Relaxed structures: Mo3ReS8

A uniaxial stress strained Mo3ReS8 along [1-100]. Positive strain is tensile. The atoms and the rest of the lattice relaxed, so that the only stress is the imposed one.

Mo3ReS8 (P-6m2), -1.5% uniaxial strain along [1-100], relaxed in PBE+D3(BJ) (VASP):
{"group": "Amm2", "cell": {"a": 24.079, "b": 3.151, "c": 5.366}, "sites": [["Mo", "2a", 0, 0, 0.6663], ["Mo", "4c", 0.2511, 0, 0.3336], ["Re", "2b", 0.5, 0, 0.6668], ["S", "4c", 0.0653, 0, 0.3319], ["S", "4c", 0.1858, 0, 0.668], ["S", "4c", 0.3166, 0, 0.668], ["S", "4c", 0.4342, 0, 0.332]]}

Mo3ReS8 (P-6m2), -3% uniaxial strain along [1-100], relaxed in PBE+D3(BJ) (VASP):
{"group": "Amm2", "cell": {"a": 24.161, "b": 3.16, "c": 5.284}, "sites": [["Mo", "2a", 0, 0, 0.666], ["Mo", "4c", 0.2508, 0, 0.3339], ["Re", "2b", 0.5, 0, 0.6667], ["S", "4c", 0.0654, 0, 0.3303], ["S", "4c", 0.1853, 0, 0.6696], ["S", "4c", 0.3163, 0, 0.6696], ["S", "4c", 0.4339, 0, 0.3304]]}

Mo3ReS8 (P-6m2), -4.5% uniaxial strain along [1-100], relaxed in PBE+D3(BJ) (VASP):
{"group": "Amm2", "cell": {"a": 24.232, "b": 3.173, "c": 5.203}, "sites": [["Mo", "2a", 0, 0, 0.6657], ["Mo", "4c", 0.2505, 0, 0.3343], ["Re", "2b", 0.5, 0, 0.6663], ["S", "4c", 0.0654, 0, 0.3286], ["S", "4c", 0.185, 0, 0.6715], ["S", "4c", 0.316, 0, 0.6714], ["S", "4c", 0.4336, 0, 0.3283]]}

Mo3ReS8 (P-6m2), -4.5% uniaxial strain along [1-100], other dimensions held, relaxed in PBE+D3(BJ) (VASP):
{"group": "Amm2", "cell": {"a": 23.994, "b": 3.145, "c": 5.203}, "sites": [["Mo", "2a", 0, 0, 0.6662], ["Mo", "4c", 0.2503, 0, 0.334], ["Re", "2b", 0.5, 0, 0.6662], ["S", "4c", 0.0662, 0, 0.3296], ["S", "4c", 0.184, 0, 0.6706], ["S", "4c", 0.3166, 0, 0.6706], ["S", "4c", 0.4327, 0, 0.3291]]}
